Relaxed structures: VFeP

In VFeP, a fraction x of the V atoms was replaced by Ta. Every composition used one cell of 12 atoms with 4 of these sites, and the atoms and the lattice relaxed.

VFeP (Pnma), relaxed in r2SCAN (VASP):
{"group": "Pnma", "cell": {"a": 5.863, "b": 3.461, "c": 6.631}, "sites": [["Fe", "4c", 0.1434, 0.25, 0.4371], ["P", "4c", 0.2283, 0.75, 0.6236], ["V", "4c", 0.0235, 0.25, 0.8264]]}

VFeP (Pnma), relaxed in PBEsol (GPAW):
{"group": "Pnma", "cell": {"a": 5.836, "b": 3.475, "c": 6.641}, "sites": [["Fe", "4c", 0.1438, 0.25, 0.4385], ["P", "4c", 0.2307, 0.75, 0.6243], ["V", "4c", 0.0249, 0.25, 0.8259]]}

TaV3Fe4P4 (Pm), relaxed in PBEsol (GPAW):
{"group": "Pm", "cell": {"a": 5.905, "b": 3.501, "c": 6.704, "beta": 90.17}, "sites": [["Fe", "1a", 0.3559, 0, 0.0601], ["Fe", "1a", 0.855, 0, 0.4396], ["Fe", "1b", 0.1414, 0.5, 0.5632], ["Fe", "1b", 0.6433, 0.5, 0.9371], ["P", "1a", 0.2197, 0, 0.3777], ["P", "1a", 0.7377, 0, 0.1161], ["P", "1b", 0.2701, 0.5, 0.8753], ["P", "1b", 0.7739, 0.5, 0.6313], ["Ta", "1b", 0.5244, 0.5, 0.326], ["V", "1a", 0.4737, 0, 0.677], ["V", "1a", 0.9795, 0, 0.825], ["V", "1b", 0.0255, 0.5, 0.1716]]}

TaVFe2P2 (Pmn21), relaxed in PBEsol (GPAW):
{"group": "Pmn2_1", "cell": {"a": 3.524, "b": 5.97, "c": 6.765}, "sites": [["Fe", "2a", 0, 0.3913, 0.0617], ["Fe", "2a", 0, 0.8948, 0.4377], ["P", "2a", 0, 0.0169, 0.1236], ["P", "2a", 0, 0.5312, 0.3774], ["Ta", "2a", 0, 0.7698, 0.8251], ["V", "2a", 0, 0.2763, 0.6746]]}

Ta3VFe4P4 (Pm), relaxed in PBEsol (GPAW):
{"group": "Pm", "cell": {"a": 6.02, "b": 3.547, "c": 6.828, "beta": 90.23}, "sites": [["Fe", "1a", 0.1411, 0, 0.4365], ["Fe", "1a", 0.6425, 0, 0.0638], ["Fe", "1b", 0.358, 0.5, 0.9389], ["Fe", "1b", 0.8555, 0.5, 0.5619], ["P", "1a", 0.2832, 0, 0.1285], ["P", "1a", 0.7667, 0, 0.3763], ["P", "1b", 0.2257, 0.5, 0.613], ["P", "1b", 0.7236, 0.5, 0.8804], ["Ta", "1a", 0.0258, 0, 0.8248], ["Ta", "1a", 0.5215, 0, 0.6732], ["Ta", "1b", 0.9792, 0.5, 0.1784], ["V", "1b", 0.4771, 0.5, 0.3243]]}

TaFeP (Pnma), relaxed in r2SCAN (VASP):
{"group": "Pnma", "cell": {"a": 6.086, "b": 3.569, "c": 6.882}, "sites": [["Fe", "4c", 0.1412, 0.25, 0.4363], ["P", "4c", 0.222, 0.75, 0.6183], ["Ta", "4c", 0.0207, 0.25, 0.8232]]}
